Orthorhombic TaNb3AsSb3 from first principles

This crystal was derived from TaNb3AsP3 (Pmm2; itself made from NbP by substitution) by replacing P by Sb.

The geometry is from r2SCAN (our DFT code, 500 eV cutoff) under symmetry constraints. Values from the hybrid HSE06 (our DFT code), PBEsol (our DFT code) and the hybrid HISS+SOC (our DFT code) follow a separate relaxation.

Computing times, on virtual CPUs of a shared AMD EPYC server
Method | k-points | One run
r2SCAN (our DFT code) | 11×11×3 | 2 min on 1 CPU
PBEsol (our DFT code) | 11×11×3 | 67 s on 1 CPU
LAK (VASP) | 11×11×3 | not given
OFR2 (VASP) | 11×11×3 | not given
HSE06 (our DFT code) | 9×9×3 | 80 s on 6 CPUs
HISS+SOC (our DFT code) | 9×9×3 | 3.7 min on 16 CPUs
One run is the wall time to compute the 8-atom cell from scratch, at fixed geometry with those k-points, plus any analysis of its bands, orbitals and charges, which differs between methods.

HSE06 tends to make a metal's bands too wide and its moments too large, so a GGA is often nearer to measurement. HISS+SOC tends to make a metal's bands too wide and its moments too large, so a GGA is often nearer to measurement. HISS is a doubly range-separated hybrid on PBE, with exact exchange only at middle range. The density of states is a broadened average over interpolated bands, and can be 20% or more from the value at the Fermi level itself.

The crystal is orthorhombic, Pmm2 (No. 25), with a = 3.628 Å, b = 3.658 Å, c = 12.275 Å. Its sites are Sb 1a (0, 0, 0.9178), 1b (0, 1/2, 0.6608), 1c (1/2, 0, 0.1741); As 1d (1/2, 1/2, 0.4180); Nb 1a (0, 0, 0.4879), 1d (1/2, 1/2, 0.0026), 1b (0, 1/2, 0.2623); Ta 1c (1/2, 0, 0.7460).

Property | Method and value
Formation energy (eV/atom) | r2SCAN gives −0.286, HSE06 gives −0.357, PBEsol gives −0.275
Volume per atom (Å³) | r2SCAN gives 20.36, HSE06 gives 19.97, PBEsol gives 19.84, HISS+SOC gives 19.79
Bulk modulus (GPa) | PBEsol gives 149
Density of states at E_F (states/eV per atom) | r2SCAN gives 0.22, HSE06 gives 0.19, PBEsol gives 0.24, HISS+SOC gives 0.16
Shear modulus (GPa) | PBEsol gives 68
Debye temperature from elasticity (K) | PBEsol gives 330
Highest phonon at Γ (cm⁻¹) | r2SCAN gives 243, PBEsol gives 251

It has no band gap in r2SCAN, and the states at the Fermi level are mainly Nb d. It has none in HSE06 or HISS+SOC either.

At 0 K, r2SCAN finds no imaginary vibration at the zone centre.